Relaxed structures: HfTa3C4

One point defect at a time was put into HfTa3C4: C vacancy (next to 1 Hf and 5 Ta); Ta-on-Hf antisite; O interstitial. The perfect cell has 32 atoms. Its lattice was held, and the atoms relaxed.

HfTa3C4 (Cmmm), relaxed in r2SCAN+D3(BJ)-ATM:
{"group": "Cmmm", "cell": {"a": 6.354, "b": 8.991, "c": 3.175}, "sites": [["C", "4h", 0.2445, 0.5, 0.5], ["C", "4i", 0, 0.2528, 0], ["Hf", "2a", 0, 0, 0], ["Ta", "2b", 0, 0.5, 0], ["Ta", "4f", 0.25, 0.25, 0.5]]}

A neutral C vacancy (next to 1 Hf and 5 Ta) in HfTa3C4 (Cmmm), 32-atom cell, relaxed in r2SCAN:
{"group": "Imm2", "cell": {"a": 6.365, "b": 12.721, "c": 9.007}, "sites": [["C", "2a", 0, 0, 0.2528], ["C", "2a", 0, 0, 0.7475], ["C", "2b", 0, 0.5, 0.7476], ["C", "4d", 0, 0.2481, 0.7477], ["C", "4d", 0, 0.2516, 0.2523], ["C", "8e", 0.2437, 0.3757, 0.4995], ["C", "8e", 0.244, 0.1248, 0.5], ["Hf", "2a", 0, 0, 0.9956], ["Hf", "2b", 0, 0.5, 0.9917], ["Hf", "4d", 0, 0.2506, 0.0041], ["Ta", "2a", 0, 0, 0.5061], ["Ta", "2b", 0, 0.5, 0.5123], ["Ta", "4d", 0, 0.2504, 0.4947], ["Ta", "8e", 0.2411, 0.1295, 0.7492], ["Ta", "8e", 0.2463, 0.1269, 0.2504]]}

A neutral C vacancy (next to 1 Hf and 5 Ta) in HfTa3C4 (Cmmm), 32-atom cell, relaxed in PBEsol:
{"group": "Imm2", "cell": {"a": 6.331, "b": 12.655, "c": 8.957}, "sites": [["C", "2a", 0, 0, 0.2529], ["C", "2a", 0, 0, 0.7475], ["C", "2b", 0, 0.5, 0.7477], ["C", "4d", 0, 0.2481, 0.7476], ["C", "4d", 0, 0.2516, 0.2523], ["C", "8e", 0.2439, 0.3757, 0.4993], ["C", "8e", 0.2441, 0.1247, 0.5002], ["Hf", "2a", 0, 0, 0.9964], ["Hf", "2b", 0, 0.5, 0.9921], ["Hf", "4d", 0, 0.2507, 0.0035], ["Ta", "2a", 0, 0, 0.5049], ["Ta", "2b", 0, 0.5, 0.5116], ["Ta", "4d", 0, 0.2506, 0.4955], ["Ta", "8e", 0.2411, 0.1294, 0.7493], ["Ta", "8e", 0.2469, 0.1268, 0.2503]]}

A neutral C vacancy (next to 1 Hf and 5 Ta) in HfTa3C4 (Cmmm), 32-atom cell, relaxed in r2SCAN+D3(BJ)-ATM:
{"group": "Imm2", "cell": {"a": 6.354, "b": 12.699, "c": 8.991}, "sites": [["C", "2a", 0, 0, 0.2528], ["C", "2a", 0, 0, 0.7475], ["C", "2b", 0, 0.5, 0.7476], ["C", "4d", 0, 0.2481, 0.7477], ["C", "4d", 0, 0.2516, 0.2523], ["C", "8e", 0.2438, 0.3756, 0.4995], ["C", "8e", 0.2441, 0.1248, 0.4999], ["Hf", "2a", 0, 0, 0.9957], ["Hf", "2b", 0, 0.5, 0.9919], ["Hf", "4d", 0, 0.2506, 0.004], ["Ta", "2a", 0, 0, 0.506], ["Ta", "2b", 0, 0.5, 0.5119], ["Ta", "4d", 0, 0.2504, 0.4948], ["Ta", "8e", 0.2414, 0.1293, 0.7493], ["Ta", "8e", 0.2464, 0.1269, 0.2504]]}

A neutral Ta-on-Hf antisite in HfTa3C4 (Cmmm), 32-atom cell, relaxed in r2SCAN:
{"group": "Immm", "cell": {"a": 6.365, "b": 9.007, "c": 12.721}, "sites": [["C", "4g", 0, 0.2504, 0], ["C", "4h", 0, 0.253, 0.5], ["C", "8l", 0, 0.2524, 0.2501], ["C", "8m", 0.2439, 0.5, 0.1254], ["C", "8m", 0.2478, 0.5, 0.3766], ["Hf", "2c", 0, 0, 0.5], ["Hf", "4i", 0, 0, 0.2494], ["Ta", "2a", 0, 0, 0], ["Ta", "2b", 0, 0.5, 0.5], ["Ta", "2d", 0, 0.5, 0], ["Ta", "4j", 0, 0.5, 0.2512], ["Ta", "16o", 0.2498, 0.2492, 0.1246]]}

A neutral Ta-on-Hf antisite in HfTa3C4 (Cmmm), 32-atom cell, relaxed in PBEsol:
{"group": "Immm", "cell": {"a": 6.331, "b": 8.957, "c": 12.655}, "sites": [["C", "4g", 0, 0.2503, 0], ["C", "4h", 0, 0.253, 0.5], ["C", "8l", 0, 0.2524, 0.2501], ["C", "8m", 0.244, 0.5, 0.1255], ["C", "8m", 0.2478, 0.5, 0.3767], ["Hf", "2c", 0, 0, 0.5], ["Hf", "4i", 0, 0, 0.2494], ["Ta", "2a", 0, 0, 0], ["Ta", "2b", 0, 0.5, 0.5], ["Ta", "2d", 0, 0.5, 0], ["Ta", "4j", 0, 0.5, 0.2513], ["Ta", "16o", 0.2498, 0.2496, 0.1247]]}

A neutral Ta-on-Hf antisite in HfTa3C4 (Cmmm), 32-atom cell, relaxed in r2SCAN+D3(BJ)-ATM:
{"group": "Immm", "cell": {"a": 6.354, "b": 8.991, "c": 12.699}, "sites": [["C", "4g", 0, 0.2504, 0], ["C", "4h", 0, 0.253, 0.5], ["C", "8l", 0, 0.2524, 0.2501], ["C", "8m", 0.2439, 0.5, 0.1254], ["C", "8m", 0.2478, 0.5, 0.3766], ["Hf", "2c", 0, 0, 0.5], ["Hf", "4i", 0, 0, 0.2494], ["Ta", "2a", 0, 0, 0], ["Ta", "2b", 0, 0.5, 0.5], ["Ta", "2d", 0, 0.5, 0], ["Ta", "4j", 0, 0.5, 0.2512], ["Ta", "16o", 0.2498, 0.2492, 0.1246]]}

A neutral O interstitial in HfTa3C4 (Cmmm), 32-atom cell, relaxed in r2SCAN:
33
Lattice="-6.3654 0 0 -3.1827 -4.5036 6.3607 3.1827 4.5036 6.3607" pbc="T T T"
C -4.78 -0.026 1.593
C -1.658 0.029 1.577
Hf -6.361 -0.059 3.21
Ta -3.174 0.048 3.167
C -3.196 2.216 3.172
C -0.007 2.258 3.271
Ta -4.638 -2.269 4.568
Ta -1.683 -2.294 4.716
Ta 1.567 2.252 4.748
C -4.727 0.012 4.752
C -1.655 -0.02 4.776
Ta -1.608 2.258 4.786
Hf -3.249 -4.498 6.361
C -6.758 -2.417 6.361
C -3.159 -2.235 6.361
O -5.526 -1.835 6.361
Ta -3.199 -0.001 6.361
Hf -0.061 0.045 6.361
C -3.202 2.217 6.361
C -0.017 2.248 6.361
Ta -0.105 4.398 6.361
C -1.655 -0.02 7.946
Ta -1.608 2.258 7.935
Ta -1.683 -2.294 8.005
C -4.727 0.012 7.97
Ta 1.567 2.252 7.973
Ta -4.638 -2.269 8.153
Hf -6.361 -0.059 9.512
C -3.196 2.216 9.549
C -0.007 2.258 9.451
Ta -3.174 0.048 9.554
C -4.78 -0.026 11.129
C -1.658 0.029 11.145

A neutral O interstitial in HfTa3C4 (Cmmm), 32-atom cell, relaxed in PBEsol:
33
Lattice="-6.3306 0 0 -3.1653 -4.4784 6.3274 3.1653 4.4784 6.3274" pbc="T T T"
C -4.752 -0.022 1.584
C -1.647 0.022 1.57
Hf -6.331 -0.052 3.193
Ta -3.164 0.032 3.152
C -3.182 2.2 3.165
C -0.007 2.244 3.25
Ta -4.632 -2.266 4.543
Ta -1.67 -2.279 4.686
C -4.705 0.009 4.726
C -1.648 -0.021 4.75
Ta 1.565 2.24 4.733
Ta -1.603 2.244 4.766
Hf -3.221 -4.469 6.327
C -6.694 -2.397 6.327
C -3.141 -2.223 6.327
O -5.477 -1.799 6.327
Ta -3.179 -0.002 6.327
Hf -0.065 0.053 6.327
C -3.187 2.208 6.327
C -0.018 2.239 6.327
Ta -0.092 4.379 6.327
C -4.705 0.009 7.929
C -1.648 -0.021 7.905
Ta -1.603 2.244 7.889
Ta 1.565 2.24 7.922
Ta -1.67 -2.279 7.969
Ta -4.632 -2.266 8.112
C -0.007 2.244 9.405
Hf -6.331 -0.052 9.462
Ta -3.164 0.032 9.503
C -3.182 2.2 9.49
C -4.752 -0.022 11.07
C -1.647 0.022 11.084

A neutral O interstitial in HfTa3C4 (Cmmm), 32-atom cell, relaxed in r2SCAN+D3(BJ)-ATM:
33
Lattice="-6.3537 0 0 -3.1769 -4.4956 6.3497 3.1769 4.4956 6.3497" pbc="T T T"
C -4.771 -0.025 1.59
C -1.654 0.028 1.574
Hf -6.35 -0.058 3.204
Ta -3.169 0.046 3.162
C -3.19 2.212 3.167
C -0.007 2.254 3.265
Ta -4.632 -2.266 4.56
Ta -1.68 -2.289 4.707
C -4.719 0.011 4.743
Ta 1.565 2.248 4.741
C -1.652 -0.02 4.767
Ta -1.605 2.253 4.778
Hf -3.241 -4.489 6.35
C -6.743 -2.412 6.35
C -3.153 -2.231 6.35
O -5.514 -1.83 6.35
Ta -3.193 -0.002 6.35
Hf -0.062 0.045 6.35
C -3.197 2.213 6.35
C -0.017 2.244 6.35
Ta -0.103 4.392 6.35
C -1.652 -0.02 7.932
Ta -1.605 2.253 7.921
Ta -1.68 -2.289 7.992
C -4.719 0.011 7.956
Ta 1.565 2.248 7.958
Ta -4.632 -2.266 8.139
C -0.007 2.254 9.434
Hf -6.35 -0.058 9.495
Ta -3.169 0.046 9.537
C -3.19 2.212 9.532
C -4.771 -0.025 11.109
C -1.654 0.028 11.126
